Trigonal WMo3SeTe7 from first principles

The starting structure is that of MoTe2 (P6_3/mmc), with 1/4 of the Mo replaced by W and 1/8 of the Te replaced by Se in one ordered arrangement.

How was it computed?
Structure relaxed by rev-vdW-DF2 in the program VASP. Also run on that structure: the hybrid HSE06@PBE (GPAW).

Computing times, on virtual CPUs of a shared server
Method | k-points | One run
rev-vdW-DF2 (VASP) | 8×8×1 | not given
HSE06@PBE (GPAW) | 5×5×1 | 3.2 min on 4 CPUs
One run is the wall time to compute the 12-atom cell from scratch, at fixed geometry with those k-points, plus any analysis of its bands, orbitals and charges, which differs between methods.

Spin-orbit coupling is left out of the properties listed below, though the crystal holds Te and W.

Where are the atoms?
The crystal is trigonal (P3m1). Its primitive cell in extended XYZ format, in Å:
12
Lattice="1.7527 3.0357 0 1.7527 -3.0357 0 0 0 -27.8889" pbc="T T T"
Se 0 0 -19.211
Mo 1.753 1.012 -3.448
Mo 1.753 1.012 -17.615
Mo 0 0 -24.277
Te 1.753 1.012 -8.685
Te 0 0 -1.62
Te 0 0 -5.272
Te 1.753 1.012 -12.355
Te 1.753 1.012 -22.45
Te 0 0 -15.776
Te 1.753 1.012 -26.103
W 0 0 -10.521

What does the calculation predict?
Band gap (eV): rev-vdW-DF2 gives 0.45, HSE06@PBE gives 0.95
Formation energy (eV/atom): rev-vdW-DF2 gives −0.247
Volume per atom (Å³): rev-vdW-DF2 gives 24.73
Harmonic-mean electron mass (m_e): rev-vdW-DF2 gives 0.818
Harmonic-mean hole mass (m_e): rev-vdW-DF2 gives 1.58

In rev-vdW-DF2 the gap is indirect; the valence edge is mainly Mo d and Se p; the conduction edge is mainly Mo d.